Crystal record: K4AuCl3 (Pm-3m)

The starting structure is a calculated one from the Alexandria database (agm006021660).

HSE06: hybrid DFT (VASP), gave the structure
r2SCAN: meta-GGA DFT (VASP), relaxed for itself
PET-MAD-S 1.6: machine-learned potential, relaxed for itself
PBEsol0: hybrid DFT (VASP), at the HSE06 geometry

Computing times, on virtual CPUs of a shared Intel Xeon server
Method | k-points | One run
HSE06 (VASP) | 3×3×3 | not given
r2SCAN (VASP) | 4×4×4 | not given
TPSS (Quantum ESPRESSO) | 4×4×4 | 5.7 min on 2 CPUs
PBEsol0 (VASP) | 2×2×2 | not given
PET-MAD-S 1.6 | n/a | under 1 s on 1 CPU
One run is the wall time to compute the 8-atom cell from scratch, at fixed geometry with those k-points, plus any analysis of its bands, orbitals and charges, which differs between methods. Semilocal runs correct the energies, forces and stresses of HSE06 (VASP) for a coarse k-mesh, and a single run's time leaves them out.

PBEsol0 is a global hybrid on PBEsol. The HSE06 k-mesh is coarse, which can put its gap about 0.05 eV off.

The crystal is cubic (Pm-3m). Its primitive cell in fractional coordinates:
a, b, c = 6.481, 6.481, 6.481 Å; α, β, γ = 90°, 90°, 90°
Cl 0.5 0 0
Cl 0 0.5 0
Cl 0 0 0.5
K 0 0 0
K 0 0.5 0.5
K 0.5 0 0.5
K 0.5 0.5 0
Au 0.5 0.5 0.5

At 0 K, PBEsol in the program VASP finds no imaginary vibration at the zone centre.

Property | Method and value
Band gap (eV) | HSE06 gives 4.37, r2SCAN gives 4.19, PBEsol0 gives 5.05
Formation energy (eV/atom) | HSE06 gives −1.572, r2SCAN gives −1.711, PET-MAD-S 1.6 gives −1.731
Volume per atom (Å³) | HSE06 gives 34.03, r2SCAN gives 32.66, PET-MAD-S 1.6 gives 32.60
Bulk modulus (GPa) | PET-MAD-S 1.6 gives 16
Harmonic-mean electron mass (m_e) | r2SCAN gives 0.665
Harmonic-mean hole mass (m_e) | r2SCAN gives 3.63
Shear modulus (GPa) | PET-MAD-S 1.6 gives 11
Debye temperature from elasticity (K) | PET-MAD-S 1.6 gives 198
Highest TO phonon at Γ (cm⁻¹) | r2SCAN gives 141, PET-MAD-S 1.6 gives 140

In HSE06 the gap is indirect.